Relaxed structures: RuCo2Ni2Si10

Hydrostatic pressure was applied to RuCo2Ni2Si10. The atoms and the lattice relaxed at each pressure.

RuCo2Ni2Si10 (R3m), unstable to distortion according to a learned potential, relaxed in MS-B86bl (VASP):
{"group": "R3m", "cell": {"a": 3.782, "c": 47.937}, "sites": [["Co", "3a", 0, 0, 0.2015], ["Co", "3a", 0, 0, 0.8031], ["Ni", "3a", 0, 0, 0.5992], ["Ni", "3a", 0, 0, 0.9966], ["Ru", "3a", 0, 0, 0.3992], ["Si", "3a", 0, 0, 0.046], ["Si", "3a", 0, 0, 0.153], ["Si", "3a", 0, 0, 0.2484], ["Si", "3a", 0, 0, 0.3484], ["Si", "3a", 0, 0, 0.4526], ["Si", "3a", 0, 0, 0.5491], ["Si", "3a", 0, 0, 0.6477], ["Si", "3a", 0, 0, 0.7562], ["Si", "3a", 0, 0, 0.8509], ["Si", "3a", 0, 0, 0.9482]]}

RuCo2Ni2Si10 (R3m), at 3 GPa, relaxed in r2SCAN (our DFT code):
{"group": "R3m", "cell": {"a": 3.755, "c": 47.557}, "sites": [["Co", "3a", 0, 0, 0.2015], ["Co", "3a", 0, 0, 0.8031], ["Ni", "3a", 0, 0, 0.5992], ["Ni", "3a", 0, 0, 0.9966], ["Ru", "3a", 0, 0, 0.3991], ["Si", "3a", 0, 0, 0.0458], ["Si", "3a", 0, 0, 0.153], ["Si", "3a", 0, 0, 0.2484], ["Si", "3a", 0, 0, 0.3482], ["Si", "3a", 0, 0, 0.4528], ["Si", "3a", 0, 0, 0.5491], ["Si", "3a", 0, 0, 0.6476], ["Si", "3a", 0, 0, 0.7565], ["Si", "3a", 0, 0, 0.851], ["Si", "3a", 0, 0, 0.9481]]}

RuCo2Ni2Si10 (R3m), at 3 GPa, relaxed in MS-B86bl (VASP):
{"group": "R3m", "cell": {"a": 3.762, "c": 47.697}, "sites": [["Co", "3a", 0, 0, 0.1969], ["Co", "3a", 0, 0, 0.7985], ["Ni", "3a", 0, 0, 0.0034], ["Ni", "3a", 0, 0, 0.4008], ["Ru", "3a", 0, 0, 0.6008], ["Si", "3a", 0, 0, 0.0518], ["Si", "3a", 0, 0, 0.1491], ["Si", "3a", 0, 0, 0.2438], ["Si", "3a", 0, 0, 0.3524], ["Si", "3a", 0, 0, 0.4508], ["Si", "3a", 0, 0, 0.5474], ["Si", "3a", 0, 0, 0.6517], ["Si", "3a", 0, 0, 0.7516], ["Si", "3a", 0, 0, 0.847], ["Si", "3a", 0, 0, 0.9541]]}

RuCo2Ni2Si10 (R3m), at 6 GPa, relaxed in r2SCAN (our DFT code):
{"group": "R3m", "cell": {"a": 3.737, "c": 47.333}, "sites": [["Co", "3a", 0, 0, 0.2015], ["Co", "3a", 0, 0, 0.8031], ["Ni", "3a", 0, 0, 0.5992], ["Ni", "3a", 0, 0, 0.9965], ["Ru", "3a", 0, 0, 0.3992], ["Si", "3a", 0, 0, 0.0457], ["Si", "3a", 0, 0, 0.153], ["Si", "3a", 0, 0, 0.2484], ["Si", "3a", 0, 0, 0.3482], ["Si", "3a", 0, 0, 0.4529], ["Si", "3a", 0, 0, 0.5492], ["Si", "3a", 0, 0, 0.6476], ["Si", "3a", 0, 0, 0.7564], ["Si", "3a", 0, 0, 0.851], ["Si", "3a", 0, 0, 0.9481]]}

RuCo2Ni2Si10 (R3m), at 6 GPa, relaxed in PBEsol (our DFT code):
{"group": "R3m", "cell": {"a": 3.737, "c": 47.231}, "sites": [["Co", "3a", 0, 0, 0.1969], ["Co", "3a", 0, 0, 0.7986], ["Ni", "3a", 0, 0, 0.0033], ["Ni", "3a", 0, 0, 0.4009], ["Ru", "3a", 0, 0, 0.6006], ["Si", "3a", 0, 0, 0.0518], ["Si", "3a", 0, 0, 0.149], ["Si", "3a", 0, 0, 0.2439], ["Si", "3a", 0, 0, 0.3523], ["Si", "3a", 0, 0, 0.4509], ["Si", "3a", 0, 0, 0.5471], ["Si", "3a", 0, 0, 0.6517], ["Si", "3a", 0, 0, 0.7516], ["Si", "3a", 0, 0, 0.8472], ["Si", "3a", 0, 0, 0.954]]}

RuCo2Ni2Si10 (R3m), at 6 GPa, relaxed in MS-B86bl (VASP):
{"group": "R3m", "cell": {"a": 3.742, "c": 47.471}, "sites": [["Co", "3a", 0, 0, 0.2015], ["Co", "3a", 0, 0, 0.8031], ["Ni", "3a", 0, 0, 0.5992], ["Ni", "3a", 0, 0, 0.9966], ["Ru", "3a", 0, 0, 0.3992], ["Si", "3a", 0, 0, 0.0458], ["Si", "3a", 0, 0, 0.153], ["Si", "3a", 0, 0, 0.2484], ["Si", "3a", 0, 0, 0.3483], ["Si", "3a", 0, 0, 0.4527], ["Si", "3a", 0, 0, 0.5492], ["Si", "3a", 0, 0, 0.6476], ["Si", "3a", 0, 0, 0.7562], ["Si", "3a", 0, 0, 0.8509], ["Si", "3a", 0, 0, 0.9482]]}

RuCo2Ni2Si10 (R3m), at 12 GPa, relaxed in r2SCAN (our DFT code):
{"group": "R3m", "cell": {"a": 3.703, "c": 46.942}, "sites": [["Co", "3a", 0, 0, 0.2015], ["Co", "3a", 0, 0, 0.8031], ["Ni", "3a", 0, 0, 0.5992], ["Ni", "3a", 0, 0, 0.9966], ["Ru", "3a", 0, 0, 0.3992], ["Si", "3a", 0, 0, 0.0456], ["Si", "3a", 0, 0, 0.153], ["Si", "3a", 0, 0, 0.2484], ["Si", "3a", 0, 0, 0.3481], ["Si", "3a", 0, 0, 0.4529], ["Si", "3a", 0, 0, 0.5492], ["Si", "3a", 0, 0, 0.6475], ["Si", "3a", 0, 0, 0.7564], ["Si", "3a", 0, 0, 0.851], ["Si", "3a", 0, 0, 0.9481]]}

RuCo2Ni2Si10 (R3m), at 12 GPa, relaxed in PBEsol (our DFT code):
{"group": "R3m", "cell": {"a": 3.702, "c": 46.864}, "sites": [["Co", "3a", 0, 0, 0.1969], ["Co", "3a", 0, 0, 0.7986], ["Ni", "3a", 0, 0, 0.0033], ["Ni", "3a", 0, 0, 0.4009], ["Ru", "3a", 0, 0, 0.6006], ["Si", "3a", 0, 0, 0.0518], ["Si", "3a", 0, 0, 0.149], ["Si", "3a", 0, 0, 0.2439], ["Si", "3a", 0, 0, 0.3524], ["Si", "3a", 0, 0, 0.4508], ["Si", "3a", 0, 0, 0.5471], ["Si", "3a", 0, 0, 0.6518], ["Si", "3a", 0, 0, 0.7516], ["Si", "3a", 0, 0, 0.8472], ["Si", "3a", 0, 0, 0.9542]]}

RuCo2Ni2Si10 (R3m), at 12 GPa, relaxed in MS-B86bl (VASP):
{"group": "R3m", "cell": {"a": 3.707, "c": 47.068}, "sites": [["Co", "3a", 0, 0, 0.1969], ["Co", "3a", 0, 0, 0.7985], ["Ni", "3a", 0, 0, 0.0034], ["Ni", "3a", 0, 0, 0.4008], ["Ru", "3a", 0, 0, 0.6007], ["Si", "3a", 0, 0, 0.0518], ["Si", "3a", 0, 0, 0.1491], ["Si", "3a", 0, 0, 0.2437], ["Si", "3a", 0, 0, 0.3524], ["Si", "3a", 0, 0, 0.4507], ["Si", "3a", 0, 0, 0.5473], ["Si", "3a", 0, 0, 0.6518], ["Si", "3a", 0, 0, 0.7516], ["Si", "3a", 0, 0, 0.847], ["Si", "3a", 0, 0, 0.9544]]}
